Crystal record: Co4HfGa3 (Im-3m)

This crystal was modelled from CoGa (Pm-3m) by replacing 25% of the Ga by Hf in an ordered pattern.

Structure relaxed by r2SCAN in our DFT code. Also run on that structure: PBEsol+SOC (VASP). Relaxed separately: the hybrid HSE06 (our DFT code) and PBEsol (our DFT code).

Computing times, on virtual CPUs of a shared AMD EPYC server
Method | k-points | One run
r2SCAN (our DFT code) | 10×10×10 | 73 s on 1 CPU
PBEsol (our DFT code) | 10×10×10 | 58 s on 1 CPU
PBEsol+SOC (VASP) | 10×10×10 | not given
HSE12 (our DFT code) | 8×8×8 | 50 s on 16 CPUs
HSE06 (our DFT code) | 8×8×8 | 48 s on 16 CPUs
RPA@PBEsol (VASP) | n/a | not given
PBEsol+DMFT (w2dynamics) | 12×12×12 | not given
One run is the wall time to compute the 8-atom cell from scratch, at fixed geometry with those k-points, plus any analysis of its bands, orbitals and charges, which differs between methods. The RPA's time for a cell covers about twenty starts of its program, on the primitive cell and several k-meshes, which count as one run. DMFT's k-points and times are for primitive cells, which can have fewer atoms, and one run covers its bands and all the iterations of its loop.

r2SCAN tends to overstate a metal's moments. HSE06 tends to make a metal's bands too wide and its moments too large, so a GGA is often nearer to measurement. The density of states is a broadened average over interpolated bands, and can be 20% or more from the value at the Fermi level itself. The spins were started parallel, and another order may lie lower.

Formation energy (eV/atom): r2SCAN gives −0.241, PBEsol gives −0.357
Spin moment per atom (μB): r2SCAN gives 0.19, HSE06 gives 0.56, PBEsol gives 0.10, PBEsol+SOC gives 0.12
Volume per atom (Å³): r2SCAN gives 12.60, PBEsol gives 12.37
Bulk modulus (GPa): PBEsol gives 187
Density of states within 0.4 eV of E_F (states/eV per atom): r2SCAN gives 0.47, HSE06 gives 0.37, PBEsol gives 0.66, PBEsol+SOC gives 0.67
Shear modulus (GPa): PBEsol gives 64
Debye temperature from elasticity (K): PBEsol gives 357

It has no band gap in r2SCAN. It has none in HSE12 or HSE06 either. Dynamical mean-field theory (PBEsol+DMFT in w2dynamics; U = 7.3 eV and J = 0.88 eV on Co d) describes the paramagnet at 600 K. Such results depend on U and J. The paramagnet is a Fermi liquid. It has a mass enhancement of 1.4 and no large unscreened d moment.

At 0 K, r2SCAN finds no imaginary vibration at the zone centre. The RPA's numerical error is about 5 meV per atom in a crystal with a clear gap and 15 in one without (40 in a magnetic metal), or at times three times that, so it doesn't resolve smaller differences. Its formation energies count from magnetic elements whose own energies can be 0.1 to 0.2 eV per atom off. Between two structures, the frozen 4f shell of Hf can add up to 5 meV per atom for each 1% by which their volumes differ. In RPA@PBEsol (VASP), at the r2SCAN geometry and so with some strain energy, this crystal's formation energy from the elements is −0.272 eV/atom, and its energy of mixing from CoGa and CoHf in the Pm-3m structure is −8.9 meV/atom.

The crystal is cubic (Im-3m). Its primitive cell in extended XYZ format, in Å:
8
Lattice="2.9318 2.9318 2.9318 -2.9318 2.9318 -2.9318 -2.9318 -2.9318 2.9318" pbc="T T T"
Co 0 0 0
Co -2.932 0 0
Co 0 0 2.932
Co 0 2.932 0
Hf 1.466 1.466 1.466
Ga -1.466 1.466 1.466
Ga -1.466 -1.466 1.466
Ga -1.466 1.466 -1.466